Relaxed structures: Sn3S2

Sheets with different numbers of layers were taken from layered Sn3S2, stacked as in the bulk. Each sheet stands free in vacuum, and its atoms and in-plane lattice relaxed.

Sn3S2 (P21/m), relaxed in rev-vdW-DF2 (VASP):
{"group": "P2_1/m", "cell": {"a": 7.653, "b": 4.049, "c": 8.746, "beta": 102.23}, "sites": [["S", "2e", 0.0303, 0.25, 0.6732], ["S", "2e", 0.4426, 0.75, 0.309], ["Sn", "2e", 0.0582, 0.75, 0.8706], ["Sn", "2e", 0.2815, 0.75, 0.5598], ["Sn", "2e", 0.3581, 0.25, 0.0911]]}

A sheet of Sn3S2 (P21/m), 1 layer, relaxed in rev-vdW-DF2 (VASP):
10
Lattice="10.4605 0 0 0 3.7164 0 0 0 17.6038" pbc="T T F"
S 8.548 2.787 5.571
Sn 6.18 2.787 6.634
Sn 9.876 0.929 6.757
Sn 1.854 2.787 8.12
S 3.625 0.929 8.463
S 6.835 2.787 9.141
Sn 8.606 0.929 9.483
Sn 0.585 2.787 10.847
Sn 4.281 0.929 10.97
S 1.912 0.929 12.033
